Orthorhombic Mn2Co3NiAu2N from first principles

Mn2Co3NiAu2N was built from Mn2Ni4Au2N (I4/mmm) by replacing 75% of the Ni by Co in an ordered pattern.

The geometry is from PBEsol (our DFT code, 420 eV cutoff) under symmetry constraints. Single-point runs followed with the hybrid HSE06 (our DFT code). Values from the machine-learned potential SevenNet-l3i5 follow a separate relaxation.

Computing times, on virtual CPUs of a shared AMD EPYC server
Method | k-points | One run
PBEsol (our DFT code) | 8×8×8 | 2.6 min on 1 CPU
OFR2 (VASP) | 8×8×8 | not given
r2SCAN (GPAW) | 8×8×8 | not given
HSE06 (our DFT code) | 8×8×8 | 2.5 min on 16 CPUs
SevenNet-l3i5 | n/a | under 1 s on 1 CPU
PBEsol+DMFT (w2dynamics) | 8×8×8 | not given
One run is the wall time to compute the 9-atom cell from scratch, at fixed geometry with those k-points, plus any analysis of its bands, orbitals and charges, which differs between methods. DMFT's k-points and times are for primitive cells, which can have fewer atoms, and one run covers its bands and all the iterations of its loop.

The formation energy's elemental references include antiferromagnetic fcc Mn. HSE06 tends to make a metal's bands too wide and its moments too large, so a GGA is often nearer to measurement. The density of states is a broadened average over interpolated bands, and can be 20% or more from the value at the Fermi level itself. Bulk Mn2Co3NiAu2N was computed with parallel spins. At its relaxed geometry under PBEsol, the lower of two antiparallel starts ends about 30 meV per magnetic atom higher, and no other order was tried.

The crystal is orthorhombic (Fmm2). Its primitive cell in POSCAR format:
Mn2Co3NiAu2N
1.0
-2.6414 2.6414 3.689
2.6414 -2.6414 3.689
2.6737 2.6737 -3.689
N Mn Co Ni Au
1 2 3 1 2
Direct
0.0023 0.0023 0.0046
0.2599 0.2599 0.9987
0.7388 0.7388 0.9987
0.2562 0.2562 0.5123
0.255 0.7447 0.9997
0.7447 0.255 0.9997
0.7432 0.7432 0.4865
0.75 0.25 0.4999
0.25 0.75 0.4999

Property | PBEsol | HSE06 | SevenNet-l3i5
Formation energy (eV/atom) | −0.032 | n/a | 0.018
Spin moment per atom (μB) | 1.10 | 1.54 | n/a
Volume per atom (Å³) | 11.58 | n/a | 12.52
Density of states within 0.4 eV of E_F (states/eV per atom) | 0.83 | 0.34 | n/a

It has no band gap in PBEsol. It has none in HSE06 either. Dynamical mean-field theory (PBEsol+DMFT in w2dynamics; U = 8.1 eV and J = 0.88 eV on Co d; U = 6.8 eV and J = 0.76 eV on Mn d; U = 8.9 eV and J = 0.93 eV on Ni d; a static U of 6 eV on N p) describes the paramagnet at 600 K. Such results depend on U and J, and some true Mott insulators stay metals. The paramagnet is a bad metal, in which d electrons of Mn scatter too strongly to form quasiparticles, so it has no mass enhancement. It has unscreened d moments of up to 3.4 μB.

At 0 K, SevenNet-l3i5 finds it unstable, with imaginary vibration at the zone centre (down to 48i cm⁻¹). Its PBEsol energy of mixing from Mn2Ni4Au2N and Mn2Co4Au2N in the I4/mmm structure is +6 meV/atom.